Relaxed structures: CoTi3Cu4

Shear strain was applied to CoTi3Cu4 between [110] and [001]. The strain is the decrease of the right angle between them, in hundredths of a radian. Indices refer to the conventional cell of the ordered crystal (P4mm). On the tetragonal axes of the simpler crystal in which Co and Ti aren't told apart, [001] is of the type <001> and [110] is of the type <100>. Only the atoms relaxed in the strained cells.

CoTi3Cu4 (P4mm), +1.8% shear strain between [110] and [001], relaxed in r2SCAN (VASP):
{"group": "Cm", "cell": {"a": 5.178, "b": 5.177, "c": 7.814, "beta": 91.03}, "sites": [["Co", "2a", 0.0034, 0, 0.9823], ["Cu", "2a", 0.499, 0, 0.5167], ["Cu", "2a", 0.4991, 0.5, 0.5188], ["Cu", "4b", 0.2504, 0.2502, 0.7419], ["Ti", "2a", 0.0021, 0.5, 0.9787], ["Ti", "4b", 0.2478, 0.2493, 0.2599]]}

CoTi3Cu4 (P4mm), +1.8% shear strain between [110] and [001], relaxed in PBEsol (VASP):
{"group": "Cm", "cell": {"a": 5.118, "b": 5.118, "c": 7.821, "beta": 91.03}, "sites": [["Co", "2a", 0.0031, 0, 0.9832], ["Cu", "2a", 0.4989, 0, 0.515], ["Cu", "2a", 0.499, 0.5, 0.5181], ["Cu", "4b", 0.2505, 0.2502, 0.7429], ["Ti", "2a", 0.0026, 0.5, 0.9794], ["Ti", "4b", 0.2477, 0.2493, 0.2593]]}

CoTi3Cu4 (P4mm), +3.6% shear strain between [110] and [001], relaxed in r2SCAN (VASP):
{"group": "Cm", "cell": {"a": 5.178, "b": 5.177, "c": 7.815, "beta": 92.06}, "sites": [["Co", "2a", 0.4935, 0.5, 0.0175], ["Cu", "2a", 0.0018, 0, 0.4813], ["Cu", "2a", 0.002, 0.5, 0.4834], ["Cu", "4b", 0.2492, 0.2495, 0.2581], ["Ti", "2a", 0.4957, 0, 0.0213], ["Ti", "4b", 0.2544, 0.2513, 0.7402]]}

CoTi3Cu4 (P4mm), +3.6% shear strain between [110] and [001], relaxed in PBEsol (VASP):
{"group": "Cm", "cell": {"a": 5.119, "b": 5.118, "c": 7.821, "beta": 92.06}, "sites": [["Co", "2a", 0.4942, 0.5, 0.0167], ["Cu", "2a", 0.0019, 0, 0.482], ["Cu", "2a", 0.002, 0.5, 0.485], ["Cu", "4b", 0.2491, 0.2496, 0.2571], ["Ti", "2a", 0.495, 0, 0.0206], ["Ti", "4b", 0.2544, 0.2514, 0.7408]]}

CoTi3Cu4 (P4mm), +5.4% shear strain between [110] and [001], relaxed in r2SCAN (VASP):
{"group": "Cm", "cell": {"a": 5.179, "b": 5.177, "c": 7.817, "beta": 93.09}, "sites": [["Co", "2a", 0.4908, 0.5, 0.0172], ["Cu", "2a", 0.0027, 0, 0.4814], ["Cu", "2a", 0.0029, 0.5, 0.4834], ["Cu", "4b", 0.2488, 0.2493, 0.2581], ["Ti", "2a", 0.4934, 0, 0.0213], ["Ti", "4b", 0.2563, 0.2519, 0.7403]]}

CoTi3Cu4 (P4mm), +5.4% shear strain between [110] and [001], relaxed in PBEsol (VASP):
{"group": "Cm", "cell": {"a": 5.12, "b": 5.118, "c": 7.823, "beta": 93.09}, "sites": [["Co", "2a", 0.4918, 0.5, 0.0165], ["Cu", "2a", 0.0027, 0, 0.4821], ["Cu", "2a", 0.003, 0.5, 0.4849], ["Cu", "4b", 0.2487, 0.2495, 0.2571], ["Ti", "2a", 0.4923, 0, 0.0205], ["Ti", "4b", 0.2563, 0.2521, 0.7409]]}
